Relaxed structures: Pt2Si

Biaxial strain was applied to Pt2Si in the (110) plane. Positive strain is tensile. The atoms and the rest of the lattice relaxed, so that the only stress is the imposed one.

Pt2Si (I4/mmm), +0.8% biaxial strain in the (110) plane, relaxed in PBE:
{"group": "Fmmm", "cell": {"a": 5.588, "b": 5.658, "c": 6.068}, "sites": [["Pt", "8f", 0.25, 0.25, 0.25], ["Si", "4a", 0, 0, 0]]}

Pt2Si (I4/mmm), +1.6% biaxial strain in the (110) plane, relaxed in PBE:
{"group": "Fmmm", "cell": {"a": 5.565, "b": 5.703, "c": 6.116}, "sites": [["Pt", "8f", 0.25, 0.25, 0.25], ["Si", "4a", 0, 0, 0]]}

Pt2Si (I4/mmm), +2.4% biaxial strain in the (110) plane, relaxed in PBE:
{"group": "Fmmm", "cell": {"a": 5.543, "b": 5.748, "c": 6.164}, "sites": [["Pt", "8f", 0.25, 0.25, 0.25], ["Si", "4a", 0, 0, 0]]}

Pt2Si (I4/mmm), +2.4% biaxial strain in the (110) plane, other dimensions held, relaxed in PBE:
{"group": "Fmmm", "cell": {"a": 5.613, "b": 5.748, "c": 6.164}, "sites": [["Pt", "8f", 0.25, 0.25, 0.25], ["Si", "4a", 0, 0, 0]]}
